Computed properties of WRuCu2 (I4/mmm)

WRuCu2 was derived from WRuNi2 (I4/mmm) by replacing Ni by Cu.

The DFT code relaxed the cell in r2SCAN, with the DFT code's soft PAW datasets, plane waves to 500 eV, Gaussian smearing of 0.1 eV. A copy was also relaxed with PBEsol.

Computing times, on virtual CPUs of a shared AMD EPYC server
Method | k-points | One run
r2SCAN | 14×14×14 | 70 s on 1 CPU
PBEsol | 14×14×14 | 38 s on 1 CPU
r2SCAN+rVV10 | 14×14×14 | 36 s on 1 CPU
HSE06 | 11×11×11 | 37 s on 8 CPUs
One run is the wall time to compute the 4-atom cell from scratch, at fixed geometry with those k-points, plus any analysis of its bands, orbitals and charges, which differs between methods.

The plasma energy is the unscreened one, from the bands' slopes on the Fermi surface, which was sampled on a fine grid of its own, and not on the k-mesh. It is not the plasmon's energy, which is shifted by transitions between bands. Among metals that have been measured, Drude fits to optical data mostly come within 10% of such values for simple and noble metals. They are up to about 40% lower for transition metals and their compounds, and lower still for strongly correlated ones. The mean over directions is a root mean square, and can be far from the value in any one direction: here the values in the basal plane and along c differ by a factor of up to 1.7. Spin-orbit coupling can matter with W: in tests on metals with 5d elements, it lowered the plasma energy by 5% typically and 17% at most. The resistivity is only the part that phonons cause in a perfect, ordered crystal, by the Boltzmann equation with harmonic phonons and no thermal expansion. In tests, half of 74 compounds measured 1.1 to 2 times r2SCAN's value, or 1.2 to 2.1 times PBEsol's, in part from their defects. A quarter measured more, carbides often several times as much, and a few about a third less than was computed. Spin-orbit coupling is left out, and can matter with W: in tests with Ta, W, Re, Ir and Pt, leaving it out put the resistivity 4 to 36% low. The mean over directions is the inverse of the mean conductivity, and is near a polycrystal's value.

Property | r2SCAN | PBEsol
Formation energy (eV/atom) | 0.246 | 0.237
Volume per atom (Å³) | 13.17 | 13.00
Resistivity from phonons at 300 K (mean over directions), in μΩ cm | 18.2 | 17.7
Drude plasma energy (mean over directions), in eV | 5.84 | 5.73

It has no band gap in r2SCAN, and the states at the Fermi level are mainly W d and Ru d. It has none in HSE06 either.

At 0 K, r2SCAN finds no imaginary vibration in a supercell of 500 atoms. In r2SCAN it is unstable against its elements.

{"space_group": "I4/mmm (No. 139)", "abc_angstrom": [3.619, 3.619, 8.045], "angles": [90, 90, 90], "sites": [["Cu", "4d", 0, 0.5, 0.25], ["Ru", "2b", 0, 0, 0.5], ["W", "2a", 0, 0, 0]]}